Ca2Cu5Al2 (P4/mmm)

Ca2Cu5Al2 was modelled from Ca2Ag5Al2 (P4/mmm) by replacing Ag by Cu.

r2SCAN: meta-GGA DFT (VASP), gave the structure
HSE06: hybrid DFT (VASP), at the r2SCAN geometry
PET-OMAD-S: machine-learned potential, relaxed for itself
optPBE-vdW: plane-wave DFT (VASP), relaxed for itself

Computing times, on virtual CPUs of a shared Intel Xeon server
Method | k-points | One run
r2SCAN (VASP) | 6×6×3 | not given
r2SCAN (GPAW) | 6×6×3 | 3.3 min on 8 CPUs
optPBE-vdW (VASP) | 6×6×3 | not given
rSCAN (VASP) | 6×6×3 | not given
HSE06 (VASP) | 8×8×4 | not given
PET-OMAD-S | n/a | under 1 s on 1 CPU
One run is the wall time to compute the 9-atom cell from scratch, at fixed geometry with those k-points, plus any analysis of its bands, orbitals and charges, which differs between methods. HSE06 (VASP) takes its exact exchange from every second k-point along each axis.

A machine-learned potential finds that this structure, once disturbed, distorts and gains at least 57 meV per atom. HSE06 tends to make a metal's bands too wide and its moments too large, so a GGA is often nearer to measurement. optPBE-vdW is a nonlocal van der Waals functional whose exchange was fitted to molecular dimers. The density of states is a broadened average over interpolated bands, and can be 20% or more from the value at the Fermi level itself.

The crystal is tetragonal (P4/mmm). Its primitive cell in fractional coordinates:
a, b, c = 4.376, 4.376, 8.103 Å; α, β, γ = 90°, 90°, 90°
Al 0.5 0.5 0.3328
Al 0.5 0.5 0.6672
Ca 0 0 0
Ca 0 0 0.5
Cu 0.5 0.5 0
Cu 0 0.5 0.2051
Cu 0 0.5 0.7949
Cu 0.5 0 0.2051
Cu 0.5 0 0.7949

At 0 K, optPBE-vdW finds it unstable, with imaginary vibration at the zone centre (down to 66i cm⁻¹).

Formation energy (eV/atom): r2SCAN gives −0.082, PET-OMAD-S gives −0.066, optPBE-vdW gives −0.155
Volume per atom (Å³): r2SCAN gives 17.24, PET-OMAD-S gives 16.91, optPBE-vdW gives 17.91
Density of states at E_F (states/eV per atom): r2SCAN gives 0.48, HSE06 gives 0.32, optPBE-vdW gives 0.51
Highest phonon at Γ (cm⁻¹): PET-OMAD-S gives 324, optPBE-vdW gives 303

It has no band gap in r2SCAN, and the states at the Fermi level are mainly Cu p and Cu d. It has none in HSE06 either. With 9×9×5 k-points in place of 6×6×3, r2SCAN gives a density of states at E_F of 0.40 states/eV per atom.